Relaxed structures: Cd4Hg2Se2TeS3

In Cd4Hg2Se2TeS3, every Cd atom was replaced by Mg, Zn or Pb. Each began in the structure of Cd4Hg2Se2TeS3, and the atoms and the lattice relaxed within its symmetry.

Cd4Hg2Se2TeS3 (C2), relaxed in PBEsol:
{"group": "C2", "cell": {"a": 6.047, "b": 18.031, "c": 6.047, "beta": 90.01}, "sites": [["Cd", "4c", 0.2345, 0.4174, 0.7714], ["Cd", "4c", 0.2381, 0.2436, 0.2313], ["Hg", "4c", 0.2493, 0.089, 0.7393], ["S", "2a", 0, 0.3298, 0], ["S", "2a", 0, 0.6651, 0], ["S", "2b", 0, 0.1694, 0.5], ["Se", "2a", 0, 0.0041, 0], ["Se", "2b", 0, 0.5004, 0.5], ["Te", "2b", 0, 0.8314, 0.5]]}

Mg4Hg2Se2TeS3 (C2), relaxed in r2SCAN:
{"group": "C2", "cell": {"a": 6.009, "b": 17.665, "c": 6.002, "beta": 90.14}, "sites": [["Hg", "4c", 0.2499, 0.9107, 0.2617], ["Mg", "4c", 0.232, 0.5841, 0.2266], ["Mg", "4c", 0.2342, 0.7558, 0.771], ["S", "2a", 0, 0.3295, 0], ["S", "2a", 0, 0.6704, 0], ["S", "2b", 0, 0.8255, 0.5], ["Se", "2a", 0, 0.0001, 0], ["Se", "2b", 0, 0.5041, 0.5], ["Te", "2b", 0, 0.1692, 0.5]]}

Zn4Hg2Se2TeS3 (C2), relaxed in r2SCAN:
{"group": "C2", "cell": {"a": 5.747, "b": 17.49, "c": 5.744, "beta": 90.45}, "sites": [["Hg", "4c", 0.2498, 0.9109, 0.2631], ["S", "2a", 0, 0.3238, 0], ["S", "2a", 0, 0.6702, 0], ["S", "2b", 0, 0.8198, 0.5], ["Se", "2a", 0, 0.0071, 0], ["Se", "2b", 0, 0.5109, 0.5], ["Te", "2b", 0, 0.1692, 0.5], ["Zn", "4c", 0.2337, 0.5877, 0.228], ["Zn", "4c", 0.2364, 0.751, 0.7696]]}

Pb4Hg2Se2TeS3 (C2), unstable to distortion according to a learned potential, relaxed in r2SCAN:
{"group": "C2", "cell": {"a": 4.382, "b": 22.737, "c": 7.072, "beta": 90.65}, "sites": [["Hg", "4c", 0.1236, 0.5882, 0.2492], ["Pb", "4c", 0.0404, 0.9293, 0.2591], ["Pb", "4c", 0.094, 0.2359, 0.2575], ["S", "2a", 0, 0.6651, 0], ["S", "2b", 0, 0.1447, 0.5], ["S", "2b", 0, 0.7873, 0.5], ["Se", "2a", 0, 0.0227, 0], ["Se", "2b", 0, 0.5056, 0.5], ["Te", "2a", 0, 0.3677, 0]]}

Pb4Hg2Se2TeS3 (C2), held on the lattice of Cd4Hg2Se2TeS3, relaxed in PBEsol:
{"group": "C2", "cell": {"a": 6.047, "b": 18.029, "c": 6.047, "beta": 90.01}, "sites": [["Hg", "4c", 0.2037, 0.1042, 0.8618], ["Pb", "4c", 0.2209, 0.2236, 0.3329], ["Pb", "4c", 0.2236, 0.433, 0.659], ["S", "2a", 0, 0.6875, 0], ["S", "2b", 0, 0.0705, 0.5], ["S", "2b", 0, 0.8265, 0.5], ["Se", "2a", 0, 0.9787, 0], ["Se", "2b", 0, 0.5835, 0.5], ["Te", "2a", 0, 0.3316, 0]]}

Pb4Hg2Se2TeS3 (C2), held on the lattice of Cd4Hg2Se2TeS3, relaxed in r2SCAN:
{"group": "C2", "cell": {"a": 6.106, "b": 18.18, "c": 6.102, "beta": 90.01}, "sites": [["Hg", "4c", 0.1951, 0.6058, 0.3597], ["Pb", "4c", 0.2256, 0.9333, 0.1634], ["Pb", "4c", 0.2272, 0.7246, 0.8287], ["S", "2a", 0, 0.3269, 0], ["S", "2a", 0, 0.5692, 0], ["S", "2b", 0, 0.1853, 0.5], ["Se", "2a", 0, 0.0833, 0], ["Se", "2b", 0, 0.4767, 0.5], ["Te", "2b", 0, 0.8312, 0.5]]}
